Relaxed structures: Sr3Ni3Ga4

One point defect at a time was put into Sr3Ni3Ga4: Ga vacancy (6-fold site); O interstitial. The perfect cell has 30 atoms. Its lattice was held, and the atoms relaxed.

A neutral Ga vacancy (6-fold site) in Sr3Ni3Ga4 (R3m), 30-atom cell, relaxed in r2SCAN:
{"group": "P3m1", "cell": {"a": 10.31, "c": 6.942}, "sites": [["Ga", "1b", "1/3", "2/3", 0.0171], ["Ga", "1c", "2/3", "1/3", 0.6806], ["Ga", "3d", 0.0585, 0.5293, 0.1643], ["Ga", "3d", 0.136, 0.2721, 0.5005], ["Ga", "3d", 0.3912, 0.1956, 0.829], ["Ni", "3d", 0.1594, 0.0797, 0.657], ["Ni", "3d", 0.2488, 0.4976, 0.3247], ["Ni", "3d", 0.5831, 0.1663, 0.9873], ["Sr", "3d", 0.069, 0.5345, 0.6643], ["Sr", "3d", 0.1373, 0.2747, 0.9959], ["Sr", "3d", 0.4048, 0.2024, 0.3347]]}

A neutral Ga vacancy (6-fold site) in Sr3Ni3Ga4 (R3m), 30-atom cell, relaxed in PBEsol:
{"group": "P3m1", "cell": {"a": 10.264, "c": 6.849}, "sites": [["Ga", "1b", "1/3", "2/3", 0.9852], ["Ga", "1c", "2/3", "1/3", 0.3213], ["Ga", "3d", 0.0569, 0.5285, 0.8359], ["Ga", "3d", 0.1364, 0.2729, 0.4999], ["Ga", "3d", 0.3896, 0.1948, 0.1709], ["Ni", "3d", 0.1587, 0.0794, 0.3428], ["Ni", "3d", 0.2496, 0.4993, 0.6756], ["Ni", "3d", 0.5839, 0.1679, 0.0126], ["Sr", "3d", 0.0693, 0.5347, 0.3355], ["Sr", "3d", 0.1363, 0.2727, 0.0023], ["Sr", "3d", 0.4054, 0.2027, 0.6654]]}

A neutral O interstitial in Sr3Ni3Ga4 (R3m), 30-atom cell, relaxed in r2SCAN:
{"group": "P3m1", "cell": {"a": 10.31, "c": 6.942}, "sites": [["Ga", "1a", 0, 0, 0.3885], ["Ga", "1b", "1/3", "2/3", 0.0248], ["Ga", "1c", "2/3", "1/3", 0.6877], ["Ga", "3d", 0.0596, 0.5298, 0.1703], ["Ga", "3d", 0.1406, 0.2812, 0.5101], ["Ga", "3d", 0.3955, 0.1977, 0.8358], ["Ni", "3d", 0.1769, 0.0884, 0.6501], ["Ni", "3d", 0.2497, 0.4994, 0.3279], ["Ni", "3d", 0.5832, 0.1663, 0.9975], ["O", "1a", 0, 0, 0.1184], ["Sr", "3d", 0.0705, 0.5352, 0.6764], ["Sr", "3d", 0.1268, 0.2537, 0.0065], ["Sr", "3d", 0.407, 0.2035, 0.3405]]}

A neutral O interstitial in Sr3Ni3Ga4 (R3m), 30-atom cell, relaxed in PBEsol:
{"group": "P3m1", "cell": {"a": 10.264, "c": 6.849}, "sites": [["Ga", "1a", 0, 0, 0.6144], ["Ga", "1b", "1/3", "2/3", 0.9777], ["Ga", "1c", "2/3", "1/3", 0.314], ["Ga", "3d", 0.0583, 0.5292, 0.8296], ["Ga", "3d", 0.1412, 0.2825, 0.4892], ["Ga", "3d", 0.394, 0.197, 0.1644], ["Ni", "3d", 0.1744, 0.0872, 0.3486], ["Ni", "3d", 0.2507, 0.5013, 0.671], ["Ni", "3d", 0.584, 0.168, 0.0014], ["O", "1a", 0, 0, 0.8878], ["Sr", "3d", 0.0704, 0.5352, 0.3239], ["Sr", "3d", 0.1273, 0.2545, 0.9932], ["Sr", "3d", 0.407, 0.2035, 0.6591]]}
